Crystal record: TaWGe (P-62m)

TaWGe was built from TaMoSi (P-62m) by replacing Mo by W, then replacing Si by Ge.

Method
VASP relaxed the cell in r2SCAN, with PBE PAW potentials (Ge_d, Ta_pv, W_sv), a 500 eV cutoff, Gaussian smearing of 0.1 eV. A copy was also relaxed with the machine-learned potential PET-OMat-S and r2SCAN-L (VASP).

Computing times, on virtual CPUs of a shared AMD EPYC server
Method | k-points | One run
r2SCAN (VASP) | 5×5×9 | not given
r2SCAN (GPAW) | 5×5×9 | 2.1 min on 6 CPUs
r2SCAN-L (VASP) | 5×5×9 | not given
PET-OMat-S | n/a | under 1 s on 1 CPU
One run is the wall time to compute the 9-atom cell from scratch, at fixed geometry with those k-points, plus any analysis of its bands, orbitals and charges, which differs between methods.

r2SCAN-L is an orbital-free form of r2SCAN, which takes the density's Laplacian in place of the kinetic energy density. The density of states is a broadened average over interpolated bands, and can be 20% or more from the value at the Fermi level itself.

Structure
The crystal is hexagonal (P-62m). Its primitive cell in fractional coordinates:
a, b, c = 7.055, 7.055, 3.332 Å; α, β, γ = 90°, 90°, 120°
Ge 0 0 0
Ge 0.3333 0.6667 0.5
Ge 0.6667 0.3333 0.5
W 0.7371 0 0.5
W 0.2629 0.2629 0.5
W 0 0.7371 0.5
Ta 0.3982 0 0
Ta 0.6018 0.6018 0
Ta 0 0.3982 0

Properties
Property | Method and value
Formation energy (eV/atom) | r2SCAN gives −0.154, PET-OMat-S gives −0.118, r2SCAN-L gives −0.090
Volume per atom (Å³) | r2SCAN gives 15.96, PET-OMat-S gives 16.22, r2SCAN-L gives 16.09
Bulk modulus (GPa) | PET-OMat-S gives 222
Density of states within 0.4 eV of E_F (states/eV per atom) | r2SCAN gives 0.37, r2SCAN-L gives 0.40

It has no band gap in r2SCAN, and the states at the Fermi level are mainly W d and Ta d.

Stability
At 0 K, PET-OMat-S finds no imaginary vibration in a supercell of 36 atoms.